Magnetic moments of Cr2FeF9 (Cmcm)

The starting structure is that of FeF3 (Cmcm), with the Fe on one of its sites replaced by Cr.

VASP relaxed the atoms and the lattice in PBE+U, with PBE PAW potentials (F, Cr_pv, Fe_pv), a 520 eV cutoff, Gaussian smearing of 0.05 eV, U = 3.7 eV on Cr d, U = 5.3 eV on Fe d and 4×4×3 k-points along the computed cell's own vectors. r2SCAN was run once at that geometry, with no U, from the same starting spins. Its potential for Cr has the 3p shell in the core. The spins are collinear and spin–orbit coupling is left out, so no moment has an orbital part. An atom's moment is the part within a sphere round it, so the atoms' moments needn't add up to the cell's. In a test, such moments on V to Ni lay typically 0.2 to 0.4 μB from measured ordered moments. In a test, a search of spin orders like the one below ended with antiparallel spins for three in four known antiferromagnets, and with parallel ones for seven in eight ferromagnets.

Computing times, on virtual CPUs of a shared server
Method | k-points | Work | Runs | Total CPU time
PBE+U (VASP) | 4×4×3 | 1 cell of 24 atoms, relaxed | 6 | 4.5 h
r2SCAN (VASP) | 4×4×3 | 1 cell of 24 atoms, fixed geometry | 1 | 2 h
A total includes any relaxation, mostly from another method's geometry, and further runs for band edges, spin states, other properties or references, whose cells and meshes can differ.

The PBE+U formation energy is against the pure elements, each relaxed by the same method but with no U on Cr or Fe. It includes the fitted corrections of Wang et al. (2021) that the Materials Project uses: −0.462 eV for each F, −1.999 eV for each Cr and −2.256 eV for each Fe. In a test on known compounds, such values lay typically 0.05 eV per atom from measured enthalpies, and over 0.18 in one case of ten. It doesn't show whether the crystal is stable against other compounds.

Property | Method and value
Net spin moment of the 24-atom cell | PBE+U gives 0.00 μB, r2SCAN gives 0.00 μB
Formation energy | PBE+U gives −2.920 eV/atom
Volume | PBE+U gives 15.05 Å³ per atom

In PBE+U the state given has antiparallel spins that cancel, and a gap at the computed k-points. Its spins started with sizes of 4 μB on Cr and 5 μB on Fe. The crystal was first relaxed from a start with parallel spins, and two other patterns of signs were then tried at that geometry. The lower lay 23 meV per atom of Cr or Fe below the first state, so it was relaxed in its turn and is the one given. The first had parallel spins, with a net moment of 22.00 μB for this cell. An order that wasn't tried may lie lower. The relaxation kept the symmetry of the atoms and their starting spins. Any distortions of under 0.02 Å were then averaged out.

The crystal is orthorhombic (Cmcm). Its 24-atom cell in POSCAR format:
Cr2FeF9
1.0
3.7179 -6.4169 0
3.7179 6.4169 0
0 0 7.569
F Cr Fe
18 4 2
Direct
0.7911 0.5809 0.0399
0.2089 0.4191 0.9601
0.2089 0.4191 0.5399
0.7911 0.5809 0.4601
0.5809 0.7911 0.9601
0.4191 0.2089 0.0399
0.4191 0.2089 0.4601
0.5809 0.7911 0.5399
0.7852 0.2148 0.5489
0.2148 0.7852 0.4511
0.2148 0.7852 0.0489
0.7852 0.2148 0.9511
0.9912 0.4315 0.25
0.0088 0.5685 0.75
0.4315 0.9912 0.75
0.5685 0.0088 0.25
0.5342 0.4658 0.75
0.4658 0.5342 0.25
0 0.5 0.5
0 0.5 0
0.5 0 0.5
0.5 0 0
0.5 0.5 0.5
0.5 0.5 0

Spin moments in μB, in the same order of atoms:
PBE+U: 0.07 0.07 −0.07 −0.07 0.07 0.07 −0.07 −0.07 0.00 0.00 0.00 0.00 0.00 0.00 0.00 0.00 0.00 0.00 2.88 −2.88 2.88 −2.88 −4.43 4.43
r2SCAN: 0.08 0.08 −0.08 −0.08 0.08 0.08 −0.08 −0.08 0.02 0.02 −0.02 −0.02 0.00 0.00 0.00 0.00 0.00 0.00 2.82 −2.82 2.82 −2.82 −4.27 4.27